Computed properties of MgHfSb2 (R-3m)

MgHfSb2 was derived from MgHfBi2 (R-3m; itself made from ScBi by substitution) by replacing Bi by Sb.

We optimised the atoms and lattice with plane-wave LDA in VASP, keeping the symmetry. For comparison we relaxed it with the machine-learned potential PET-OMAD-S and r2SCAN+rVV10 (VASP).

Computing times, on virtual CPUs of a shared server
Method | k-points | One run
LDA (VASP) | 12×12×12 | 4.1 min on 1 CPU
r2SCAN+rVV10 (VASP) | 12×12×12 | 3.3 min on 8 CPUs
PET-OMAD-S | n/a | under 1 s on 1 CPU
One run is the wall time to compute the 4-atom cell from scratch, at fixed geometry with those k-points, plus any analysis of its bands, orbitals and charges, which differs between methods.

The density of states is a broadened average over interpolated bands, and can be 20% or more from the value at the Fermi level itself. The Fermi velocity is from interpolated bands, which at times puts it 10 to 20% too low.

The crystal is trigonal (R-3m). Its primitive cell in fractional coordinates:
a, b, c = 4.001, 4.001, 7.353 Å; α, β, γ = 105.79°, 90°, 60°
Mg 0.5 0 0.5
Hf 0 0 0
Sb 0.2517 0.4966 0.2449
Sb 0.7483 0.5034 0.7551

Property | LDA | PET-OMAD-S | r2SCAN+rVV10
Formation energy (eV/atom) | −0.358 | −0.373 | −0.441
Volume per atom (Å³) | 24.19 | 24.78 | 25.24
Bulk modulus (GPa) | n/a | 63 | n/a
Density of states at E_F (states/eV per atom) | 0.33 | n/a | 0.24
Mean Fermi velocity (10⁵ m/s) | 6.0 | n/a | 6.1

It has no band gap in LDA, and the states at the Fermi level are mainly Hf d and Sb p.

At 0 K, PET-OMAD-S finds it unstable, with imaginary vibration in a supercell of 16 atoms (down to 49i cm⁻¹).